Relaxed structures: Mg2CuNiGe2

The outermost plane of Mg on both faces of a (010) film of Mg2CuNiGe2 was replaced by Zn, Cd or In. The film has 24 atoms in its cell. They relaxed, at the in-plane lattice that an earlier step gave it.

A (010) film of Mg2CuNiGe2, about 12 Å thick ({001} on the underlying tetragonal axes), relaxed in PBEsol (our DFT code):
24
Lattice="5.5564 0 0 0 5.5521 0 0 0 23.1203" pbc="T T F"
Mg 2.778 1.343 6.619
Mg 0 4.209 6.619
Ge 0 1.438 6.984
Ge 2.778 4.114 6.984
Cu 1.389 0 8.534
Cu 4.167 0 8.534
Ni 1.389 2.776 8.458
Ni 4.167 2.776 8.458
Ge 2.778 1.48 9.927
Ge 0 4.072 9.927
Mg 0 1.36 10.462
Mg 2.778 4.192 10.462
Mg 2.778 1.416 12.658
Mg 0 4.136 12.658
Ge 0 1.296 13.194
Ge 2.778 4.256 13.194
Cu 1.389 2.776 14.587
Cu 4.167 2.776 14.587
Ni 1.389 0 14.663
Ni 4.167 0 14.663
Ge 2.778 1.338 16.136
Ge 0 4.214 16.136
Mg 0 1.433 16.501
Mg 2.778 4.12 16.501

A (010) film of Mg2CuNiGe2, about 12 Å thick ({001} on the underlying tetragonal axes), relaxed in LDA (SIESTA):
24
Lattice="5.5564 0 0 0 5.5521 0 0 0 23.1203" pbc="T T F"
Mg 2.778 1.339 6.719
Mg 0 4.213 6.719
Ge 0 1.441 7.045
Ge 2.778 4.111 7.045
Ni 1.389 2.776 8.511
Ni 4.167 2.776 8.511
Cu 1.389 0 8.586
Cu 4.167 0 8.586
Ge 2.778 1.48 9.965
Ge 0 4.073 9.965
Mg 0 1.361 10.461
Mg 2.778 4.191 10.461
Mg 2.778 1.415 12.659
Mg 0 4.137 12.659
Ge 0 1.297 13.155
Ge 2.778 4.256 13.155
Cu 1.389 2.776 14.534
Cu 4.167 2.776 14.534
Ni 1.389 0 14.609
Ni 4.167 0 14.609
Ge 2.778 1.335 16.075
Ge 0 4.217 16.075
Mg 0 1.437 16.401
Mg 2.778 4.115 16.401

A (010) film of Mg2CuNiGe2, about 12 Å thick ({001} on the underlying tetragonal axes), with Zn for the outermost Mg, relaxed in PBEsol (our DFT code):
24
Lattice="5.5564 0 0 0 5.5521 0 0 0 22.8781" pbc="T T F"
Ge 0 1.402 6.721
Ge 2.778 4.15 6.721
Zn 2.778 1.294 6.819
Zn 0 4.259 6.819
Ni 1.389 2.776 8.22
Ni 4.167 2.776 8.22
Cu 1.389 0 8.463
Cu 4.167 0 8.463
Ge 2.778 1.52 9.794
Ge 0 4.032 9.794
Mg 0 1.352 10.34
Mg 2.778 4.2 10.34
Mg 2.778 1.424 12.538
Mg 0 4.128 12.538
Ge 0 1.256 13.084
Ge 2.778 4.296 13.084
Cu 1.389 2.776 14.416
Cu 4.167 2.776 14.416
Ni 1.389 0 14.658
Ni 4.167 0 14.658
Zn 0 1.482 16.059
Zn 2.778 4.07 16.059
Ge 2.778 1.374 16.157
Ge 0 4.178 16.157

A (010) film of Mg2CuNiGe2, about 12 Å thick ({001} on the underlying tetragonal axes), with Zn for the outermost Mg, relaxed in LDA (SIESTA):
24
Lattice="5.5564 0 0 0 5.5521 0 0 0 22.8781" pbc="T T F"
Ge 0 1.426 6.795
Ge 2.778 4.126 6.795
Zn 2.778 1.307 6.939
Zn 0 4.246 6.939
Ni 1.389 2.776 8.308
Ni 4.167 2.776 8.308
Cu 1.389 0 8.491
Cu 4.167 0 8.491
Ge 2.778 1.504 9.847
Ge 0 4.048 9.847
Mg 0 1.36 10.33
Mg 2.778 4.192 10.33
Mg 2.778 1.416 12.548
Mg 0 4.136 12.548
Ge 0 1.272 13.031
Ge 2.778 4.28 13.031
Cu 1.389 2.776 14.387
Cu 4.167 2.776 14.387
Ni 1.389 0 14.571
Ni 4.167 0 14.571
Zn 0 1.469 15.939
Zn 2.778 4.083 15.939
Ge 2.778 1.35 16.083
Ge 0 4.202 16.083

A (010) film of Mg2CuNiGe2, about 12 Å thick ({001} on the underlying tetragonal axes), with Cd for the outermost Mg, relaxed in PBEsol (our DFT code):
24
Lattice="5.5564 0 0 0 5.5521 0 0 0 22.8781" pbc="T T F"
Cd 2.778 1.327 6.4
Cd 0 4.226 6.4
Ge 0 1.448 6.791
Ge 2.778 4.105 6.791
Ni 1.389 2.776 8.326
Ni 4.167 2.776 8.326
Cu 1.389 0 8.425
Cu 4.167 0 8.425
Ge 2.778 1.487 9.807
Ge 0 4.065 9.807
Mg 0 1.356 10.337
Mg 2.778 4.197 10.337
Mg 2.778 1.42 12.541
Mg 0 4.132 12.541
Ge 0 1.289 13.071
Ge 2.778 4.264 13.071
Cu 1.389 2.776 14.453
Cu 4.167 2.776 14.453
Ni 1.389 0 14.552
Ni 4.167 0 14.552
Ge 2.778 1.329 16.087
Ge 0 4.224 16.087
Cd 0 1.449 16.478
Cd 2.778 4.103 16.478

A (010) film of Mg2CuNiGe2, about 12 Å thick ({001} on the underlying tetragonal axes), with Cd for the outermost Mg, relaxed in LDA (SIESTA):
24
Lattice="5.5564 0 0 0 5.5521 0 0 0 22.8781" pbc="T T F"
Cd 2.778 1.312 6.536
Cd 0 4.24 6.536
Ge 0 1.459 6.833
Ge 2.778 4.093 6.833
Ni 1.389 2.776 8.374
Ni 4.167 2.776 8.374
Cu 1.389 0 8.475
Cu 4.167 0 8.475
Ge 2.778 1.488 9.845
Ge 0 4.065 9.845
Mg 0 1.359 10.335
Mg 2.778 4.193 10.335
Mg 2.778 1.417 12.543
Mg 0 4.135 12.543
Ge 0 1.289 13.033
Ge 2.778 4.264 13.033
Cu 1.389 2.776 14.403
Cu 4.167 2.776 14.403
Ni 1.389 0 14.504
Ni 4.167 0 14.504
Ge 2.778 1.317 16.045
Ge 0 4.235 16.045
Cd 0 1.464 16.343
Cd 2.778 4.088 16.343

A (010) film of Mg2CuNiGe2, about 12 Å thick ({001} on the underlying tetragonal axes), with In for the outermost Mg, relaxed in PBEsol (our DFT code):
24
Lattice="5.5564 0 0 0 5.5521 0 0 0 22.8781" pbc="T T F"
In 2.778 1.308 5.853
In 0 4.244 5.853
Ge 0 1.52 6.925
Ge 2.778 4.033 6.925
Cu 1.389 0 8.345
Cu 4.167 0 8.345
Ni 1.389 2.776 8.424
Ni 4.167 2.776 8.424
Ge 2.778 1.438 9.796
Ge 0 4.114 9.796
Mg 0 1.361 10.339
Mg 2.778 4.191 10.339
Mg 2.778 1.415 12.539
Mg 0 4.137 12.539
Ge 0 1.338 13.082
Ge 2.778 4.214 13.082
Ni 1.389 0 14.455
Ni 4.167 0 14.455
Cu 1.389 2.776 14.533
Cu 4.167 2.776 14.533
Ge 2.778 1.257 15.953
Ge 0 4.296 15.953
In 0 1.468 17.025
In 2.778 4.084 17.025

A (010) film of Mg2CuNiGe2, about 12 Å thick ({001} on the underlying tetragonal axes), with In for the outermost Mg, relaxed in LDA (SIESTA):
24
Lattice="5.5564 0 0 0 5.5521 0 0 0 22.8781" pbc="T T F"
In 2.778 1.298 6.008
In 0 4.254 6.008
Ge 0 1.524 6.985
Ge 2.778 4.028 6.985
Cu 1.389 0 8.404
Cu 4.167 0 8.404
Ni 1.389 2.776 8.478
Ni 4.167 2.776 8.478
Ge 2.778 1.44 9.834
Ge 0 4.112 9.834
Mg 0 1.359 10.341
Mg 2.778 4.193 10.341
Mg 2.778 1.417 12.537
Mg 0 4.135 12.537
Ge 0 1.336 13.044
Ge 2.778 4.216 13.044
Ni 1.389 0 14.4
Ni 4.167 0 14.4
Cu 1.389 2.776 14.474
Cu 4.167 2.776 14.474
Ge 2.778 1.252 15.893
Ge 0 4.3 15.893
In 0 1.478 16.87
In 2.778 4.074 16.87
